Relaxed structures from a DFT study of Cr on Ge's site in GeSi (F-43m); ordered model, neutral

They can include metastable forms, forms that only their symmetry keeps from distorting, and reference structures, such as a clean host or a free molecule. Many lattices were held, and may come from another functional.

A supercell with the defect (1 Cr, 31 Ge and 32 Si atoms, net moment 2 μB), relaxed in r2SCAN:
64
Lattice="0 11.1066 0 -11.1066 0 0 0 0 11.1066" pbc="T T T"
Ge -2.78 2.778 0.002
Ge -5.553 5.551 0
Ge 0 5.551 0
Ge -8.327 8.325 0.001
Ge -5.553 11.105 0
Cr 0 11.105 -0.001
Si -9.712 1.392 1.394
Si -4.165 1.386 1.388
Si -6.939 4.166 1.389
Si -1.388 4.163 1.388
Si -9.719 6.94 1.388
Si -4.168 6.937 1.389
Si -6.942 9.717 1.388
Si -1.394 9.71 1.394
Ge -2.78 0 2.78
Ge -5.553 2.774 2.776
Ge -0.002 2.778 2.78
Ge -8.331 5.551 2.776
Ge -2.776 5.552 2.776
Ge -11.105 8.325 2.78
Ge -5.553 8.329 2.776
Ge -8.327 11.103 2.779
Si -6.939 1.387 4.168
Si -1.388 1.386 4.165
Si -9.717 4.166 4.168
Si -4.165 4.163 4.164
Si -6.942 6.94 4.164
Si -1.389 6.937 4.168
Si -9.719 9.717 4.165
Si -4.168 9.715 4.168
Ge -8.331 2.774 5.553
Ge -2.776 2.774 5.553
Ge -5.553 5.551 5.553
Ge 0 5.551 5.553
Ge -8.331 8.329 5.553
Ge -2.776 8.329 5.553
Ge -5.553 11.105 5.553
Ge 0 11.105 5.553
Si -9.719 1.386 6.941
Si -4.168 1.387 6.939
Si -6.942 4.163 6.941
Si -1.389 4.166 6.938
Si -9.717 6.937 6.938
Si -4.165 6.94 6.942
Si -6.939 9.715 6.938
Si -1.388 9.717 6.941
Ge -8.327 0 8.326
Ge -11.105 2.778 8.326
Ge -5.553 2.774 8.33
Ge -8.331 5.552 8.33
Ge -2.776 5.551 8.33
Ge -5.553 8.329 8.33
Ge -0.002 8.325 8.326
Ge -2.78 11.103 8.326
Si -6.942 1.386 9.718
Si -1.395 1.393 9.712
Si -9.719 4.163 9.718
Si -4.168 4.166 9.717
Si -6.939 6.937 9.717
Si -1.388 6.94 9.718
Si -9.712 9.71 9.712
Si -4.165 9.717 9.718
Ge -8.327 2.778 11.105
Ge -2.78 8.325 11.105

A supercell with the defect (1 Cr, 107 Ge and 108 Si atoms, net moment 2 μB), relaxed in r2SCAN:
216
Lattice="0 16.6599 0 -16.6599 0 0 0 0 16.6599" pbc="T T T"
Ge -11.107 0 0
Ge -5.552 0 0
Cr 0 0 0
Ge -13.879 2.781 -0.001
Ge -8.33 2.777 0
Ge -2.78 2.781 0
Ge -5.556 5.557 0.001
Ge 0 5.553 0
Ge -13.883 8.33 0
Ge -8.33 8.33 0
Ge -2.776 8.33 0
Ge -11.103 11.104 0.001
Ge 0 11.108 0
Ge -13.879 13.88 0
Ge -8.33 13.884 0
Ge -2.78 13.88 -0.001
Si -15.266 1.394 1.395
Si -9.719 1.388 1.388
Si -4.165 1.388 1.389
Si -12.49 4.169 1.389
Si -6.942 4.165 1.389
Si -1.389 4.165 1.389
Si -15.272 6.941 1.388
Si -9.717 6.943 1.389
Si -4.165 6.942 1.389
Si -12.495 9.717 1.389
Si -6.943 9.717 1.389
Si -1.388 9.718 1.388
Si -15.272 12.495 1.389
Si -9.718 12.494 1.389
Si -4.17 12.49 1.389
Si -12.495 15.271 1.389
Si -6.942 15.272 1.388
Si -1.395 15.265 1.395
Ge -13.879 0 2.78
Ge -8.33 0 2.776
Ge -2.78 0.001 2.78
Ge -11.107 2.776 2.776
Ge -5.553 2.777 2.776
Ge 0 2.781 2.78
Ge -13.884 5.553 2.776
Ge -8.33 5.554 2.776
Ge -2.776 5.554 2.776
Ge -11.106 8.33 2.776
Ge -5.553 8.33 2.776
Ge 0 8.33 2.776
Ge -13.883 11.107 2.776
Ge -8.33 11.107 2.776
Ge -2.776 11.107 2.776
Ge -11.106 13.884 2.776
Ge -5.552 13.884 2.776
Ge 0.001 13.88 2.78
Si -12.49 1.388 4.17
Si -6.942 1.388 4.165
Si -1.389 1.388 4.165
Si -15.272 4.169 4.17
Si -9.719 4.165 4.165
Si -4.165 4.164 4.165
Si -12.495 6.941 4.165
Si -6.942 6.941 4.165
Si -1.389 6.942 4.165
Si -15.272 9.717 4.165
Si -9.719 9.718 4.165
Si -4.165 9.718 4.165
Si -12.496 12.495 4.165
Si -6.942 12.495 4.165
Si -1.389 12.49 4.17
Si -15.272 15.271 4.165
Si -9.718 15.271 4.165
Si -4.17 15.271 4.17
Ge -11.103 -0.001 5.556
Ge -5.556 0.002 5.556
Ge 0 0 5.552
Ge -13.884 2.776 5.552
Ge -8.33 2.777 5.553
Ge -2.776 2.777 5.553
Ge -11.106 5.553 5.553
Ge -5.552 5.553 5.552
Ge -0.001 5.557 5.556
Ge -13.883 8.33 5.553
Ge -8.33 8.33 5.553
Ge -2.776 8.33 5.553
Ge -16.658 11.104 5.556
Ge -11.107 11.107 5.552
Ge -5.553 11.107 5.553
Ge -13.883 13.884 5.553
Ge -8.33 13.883 5.553
Ge -2.776 13.884 5.552
Si -15.272 1.388 6.942
Si -9.717 1.389 6.943
Si -4.165 1.388 6.942
Si -12.495 4.165 6.942
Si -6.942 4.165 6.942
Si -1.389 4.165 6.942
Si -15.271 6.943 6.943
Si -9.719 6.941 6.942
Si -4.165 6.941 6.942
Si -12.495 9.718 6.942
Si -6.942 9.718 6.942
Si -1.389 9.717 6.943
Si -15.272 12.494 6.942
Si -9.719 12.494 6.942
Si -4.165 12.495 6.942
Si -12.495 15.271 6.942
Si -6.943 15.27 6.943
Si -1.388 15.272 6.942
Ge -13.883 0 8.33
Ge -8.33 0 8.33
Ge -2.776 0 8.33
Ge -11.106 2.777 8.33
Ge -5.553 2.777 8.33
Ge 0 2.777 8.33
Ge -13.883 5.554 8.33
Ge -8.33 5.554 8.33
Ge -2.776 5.554 8.33
Ge -11.106 8.33 8.33
Ge -5.553 8.33 8.33
Ge 0 8.33 8.33
Ge -13.883 11.107 8.33
Ge -8.33 11.107 8.33
Ge -2.776 11.107 8.33
Ge -11.106 13.883 8.33
Ge -5.553 13.883 8.33
Ge 0 13.884 8.33
Si -12.495 1.388 9.718
Si -6.943 1.389 9.717
Si -1.388 1.388 9.719
Si -15.272 4.165 9.718
Si -9.719 4.165 9.719
Si -4.165 4.165 9.719
Si -12.495 6.941 9.719
Si -6.942 6.941 9.719
Si -1.389 6.943 9.717
Si -15.271 9.717 9.717
Si -9.719 9.718 9.719
Si -4.165 9.718 9.719
Si -12.495 12.495 9.719
Si -6.942 12.494 9.719
Si -1.389 12.494 9.718
Si -15.272 15.272 9.719
Si -9.717 15.27 9.717
Si -4.165 15.271 9.718
Ge -11.103 0.002 11.103
Ge -5.556 -0.001 11.103
Ge 0 0 11.107
Ge -13.883 2.777 11.106
Ge -8.33 2.777 11.106
Ge -2.776 2.776 11.107
Ge -16.658 5.557 11.103
Ge -11.107 5.553 11.107
Ge -5.553 5.553 11.106
Ge -13.883 8.33 11.106
Ge -8.33 8.33 11.106
Ge -2.776 8.33 11.106
Ge -11.106 11.107 11.106
Ge -5.552 11.107 11.107
Ge -0.001 11.104 11.103
Ge -13.884 13.884 11.107
Ge -8.33 13.883 11.106
Ge -2.776 13.884 11.106
Si -15.272 1.388 12.495
Si -9.718 1.388 12.495
Si -4.17 1.388 12.49
Si -12.496 4.164 12.496
Si -6.942 4.165 12.495
Si -1.389 4.169 12.49
Si -15.272 6.942 12.495
Si -9.719 6.941 12.495
Si -4.165 6.941 12.495
Si -12.495 9.718 12.495
Si -6.942 9.718 12.495
Si -1.389 9.717 12.495
Si -15.272 12.49 12.49
Si -9.719 12.495 12.495
Si -4.165 12.495 12.496
Si -12.49 15.271 12.49
Si -6.942 15.271 12.495
Si -1.389 15.271 12.495
Ge -13.879 0.001 13.879
Ge -8.33 0 13.883
Ge -2.78 0 13.879
Ge -11.106 2.777 13.883
Ge -5.552 2.776 13.884
Ge 0.001 2.781 13.879
Ge -13.883 5.554 13.883
Ge -8.33 5.554 13.883
Ge -2.776 5.553 13.884
Ge -11.106 8.33 13.883
Ge -5.553 8.33 13.883
Ge 0 8.33 13.883
Ge -13.884 11.107 13.884
Ge -8.33 11.107 13.883
Ge -2.776 11.107 13.883
Ge -11.107 13.884 13.884
Ge -5.553 13.884 13.883
Ge 0 13.88 13.879
Si -12.495 1.388 15.272
Si -6.942 1.388 15.272
Si -1.395 1.394 15.266
Si -15.272 4.165 15.272
Si -9.718 4.165 15.272
Si -4.17 4.169 15.272
Si -12.495 6.942 15.272
Si -6.943 6.943 15.271
Si -1.388 6.941 15.272
Si -15.272 9.718 15.272
Si -9.717 9.717 15.271
Si -4.165 9.717 15.272
Si -12.49 12.49 15.272
Si -6.942 12.494 15.272
Si -1.389 12.495 15.272
Si -15.266 15.265 15.266
Si -9.719 15.272 15.272
Si -4.165 15.271 15.272
Ge -11.103 5.557 16.658
Ge -5.556 11.104 16.658

A supercell with the defect (1 Cr, 31 Ge and 32 Si atoms, net moment 2 μB), relaxed in HSE06 with r2SCAN's correction to the forces for the k-mesh:
64
Lattice="0 11.0927 0 -11.0927 0 0 0 0 11.0927" pbc="T T T"
Ge -5.546 0.001 -0.001
Cr 0.001 0.001 -0.001
Ge -2.78 2.781 0.002
Ge -5.546 5.547 -0.001
Ge 0.001 5.547 -0.001
Ge -8.311 8.313 0.002
Si -9.684 1.409 1.41
Si -4.161 1.385 1.387
Si -6.929 4.164 1.389
Si -1.387 4.16 1.387
Si -9.707 6.932 1.387
Si -4.165 6.928 1.389
Si -6.933 9.706 1.387
Si -1.41 9.683 1.41
Ge -2.78 0.003 2.78
Ge -5.546 2.773 2.772
Ge -0.002 2.781 2.78
Ge -8.319 5.547 2.772
Ge -2.772 5.547 2.772
Ge -11.09 8.313 2.78
Ge -5.545 8.321 2.772
Ge -8.311 11.091 2.78
Si -6.929 1.387 4.165
Si -1.387 1.385 4.161
Si -9.706 4.164 4.165
Si -4.16 4.159 4.16
Si -6.934 6.932 4.16
Si -1.389 6.928 4.165
Si -9.707 9.706 4.161
Si -4.165 9.704 4.165
Ge -5.546 0.001 5.546
Ge 0.001 0.001 5.546
Ge -8.319 2.773 5.546
Ge -2.772 2.773 5.546
Ge -5.546 5.547 5.546
Ge 0.001 5.547 5.546
Ge -8.319 8.321 5.546
Ge -2.772 8.321 5.546
Si -9.707 1.385 6.933
Si -4.165 1.387 6.929
Si -6.934 4.159 6.934
Si -1.389 4.164 6.929
Si -9.706 6.928 6.929
Si -4.16 6.932 6.934
Si -6.929 9.704 6.929
Si -1.387 9.706 6.933
Ge -8.311 0.003 8.311
Ge -11.09 2.781 8.311
Ge -5.545 2.773 8.319
Ge -8.319 5.547 8.319
Ge -2.772 5.547 8.319
Ge -5.546 8.321 8.319
Ge -0.002 8.313 8.311
Ge -2.78 11.091 8.311
Si -6.933 1.385 9.707
Si -1.41 1.409 9.684
Si -9.707 4.16 9.707
Si -4.165 4.164 9.706
Si -6.929 6.928 9.706
Si -1.387 6.932 9.707
Si -9.684 9.683 9.684
Si -4.161 9.706 9.707
Ge -8.311 2.781 11.09
Ge -2.78 8.313 11.09

A supercell with the defect (1 Cr, 31 Ge and 32 Si atoms, net moment 2 μB), relaxed in PBEsol with r2SCAN's correction to the forces for the k-mesh:
64
Lattice="0 11.1205 0 -11.1205 0 0 0 0 11.1205" pbc="T T T"
Ge -5.56 0.001 -0.001
Cr 0.001 0.001 -0.001
Ge -2.778 2.779 0.001
Ge -5.56 5.561 -0.001
Ge 0.001 5.561 -0.001
Ge -8.341 8.343 0.001
Si -9.749 1.371 1.373
Si -4.17 1.389 1.39
Si -6.95 4.17 1.392
Si -1.39 4.169 1.39
Si -4.171 6.949 1.392
Si -9.732 6.951 1.39
Si -6.952 9.731 1.39
Si -1.373 9.748 1.373
Ge -8.341 -0.001 2.778
Ge -2.778 0.002 2.778
Ge -5.559 2.78 2.779
Ge -0.001 2.779 2.778
Ge -8.341 5.561 2.779
Ge -2.779 5.561 2.779
Ge -11.118 8.343 2.778
Ge -5.56 8.342 2.779
Si -6.95 1.391 4.171
Si -1.39 1.389 4.17
Si -9.73 4.17 4.171
Si -4.171 4.17 4.171
Si -6.951 6.95 4.171
Si -1.392 6.949 4.171
Si -9.732 9.731 4.17
Si -4.171 9.729 4.171
Ge -5.56 0.001 5.56
Ge 0.001 0.001 5.56
Ge -8.341 2.78 5.56
Ge -2.779 2.78 5.559
Ge -5.56 5.561 5.56
Ge 0.001 5.561 5.56
Ge -8.341 8.342 5.559
Ge -2.779 8.342 5.56
Si -9.732 1.389 6.952
Si -4.171 1.391 6.95
Si -6.951 4.17 6.951
Si -1.392 4.17 6.95
Si -9.73 6.949 6.95
Si -4.171 6.95 6.951
Si -6.95 9.729 6.95
Si -1.39 9.731 6.952
Ge -8.341 0.002 8.341
Ge -2.778 -0.001 8.341
Ge -11.118 2.779 8.341
Ge -5.56 2.78 8.341
Ge -8.341 5.561 8.341
Ge -2.779 5.561 8.341
Ge -5.559 8.342 8.341
Ge -0.001 8.343 8.341
Si -6.952 1.389 9.732
Si -1.373 1.371 9.749
Si -9.732 4.169 9.732
Si -4.171 4.17 9.73
Si -6.95 6.949 9.73
Si -1.39 6.951 9.732
Si -9.749 9.748 9.749
Si -4.17 9.731 9.732
Ge -8.341 2.779 11.118
Ge -2.778 8.343 11.118
